Rb2Li2ZnCdSe4 (C222)

This crystal was derived from RbLiZnSe2 (I-4m2) by replacing 50% of the Zn by Mg in an ordered pattern, then replacing Mg by Cd.

The geometry is from r2SCAN (our DFT code, 500 eV cutoff) under symmetry constraints. Single-point runs followed with G0W0@r2SCAN (VASP). Values from PBEsol (our DFT code) follow a separate relaxation.

Computing times, on virtual CPUs of a shared AMD EPYC server
Method | k-points | One run
r2SCAN (our DFT code) | 4×4×4 | 70 s on 1 CPU
PBEsol (our DFT code) | 4×4×4 | 34 s on 1 CPU
SCAN+rVV10 (VASP) | 4×4×4 | not given
r2SCAN+D3(BJ)-ATM (our DFT code) | 4×4×4 | 33 s on 1 CPU
DD-PBE0 (VASP) | 2×2×2 | not given
HSE06 (VASP) | 2×2×2 | not given
G0W0@r2SCAN (VASP) | 2×3×3 | not given
evGW0@PBEsol (VASP) | 2×2×2 | not given
G0W0+BSE (VASP) | 5×5×5 | not given
One run is the wall time to compute the 10-atom cell from scratch, at fixed geometry with those k-points, plus any analysis of its bands, orbitals and charges, which differs between methods. One run of DD-PBE0 (VASP) leaves out the run for its permittivity. The time of a method with +BSE in its name includes its semilocal bands and screening, but not the run whose gap it borrows.

The G0W0@r2SCAN gap is rough, as its basis and k-mesh aren't fully converged.

Band gap (eV): r2SCAN gives 2.26, G0W0@r2SCAN gives 3.21, PBEsol gives 1.67
Formation energy (eV/atom): r2SCAN gives −1.243, PBEsol gives −1.053
Volume per atom (Å³): r2SCAN gives 25.74, PBEsol gives 24.82
Mean static permittivity: r2SCAN gives 9.8, PBEsol gives 10.8

In r2SCAN the gap is direct; the valence edge is mainly Se p. The self-consistent evGW0@PBEsol in the program VASP gives a band gap of 3.04 eV. Excitons were added by the Bethe-Salpeter equation (G0W0+BSE, in VASP), on r2SCAN bands moved rigidly to the gap of G0W0@r2SCAN. The equation's k-mesh and limited bands can put its refractive index 5% off, or 10% near the absorption edge. Too narrow a borrowed gap puts the excitons too low by as much, and an index too high. In G0W0+BSE, the mean refractive index at 589 nm is 2.39.

At 0 K, r2SCAN finds no imaginary vibration at the zone centre.

The crystal is orthorhombic (C222). Its primitive cell in JSON:
{"lattice_angstrom": [[-4.2466, 4.2466, 0.0], [-4.2495, -4.2495, 0.0], [2.1247, 2.1247, 7.1328]], "species": ["Li", "Li", "Cd", "Zn", "Se", "Se", "Se", "Se", "Rb", "Rb"], "fractional": [[0.75, 0.0, 0.5], [0.25, 0.5, 0.5], [0.75, 0.5, 0.5], [0.25, 0.0, 0.5], [0.0127, 0.341, 0.7071], [0.4873, 0.8661, 0.7071], [0.4873, 0.1339, 0.2929], [0.0127, 0.659, 0.2929], [0.9976, 0.0, 0.0], [0.5024, 0.5, 0.0]]}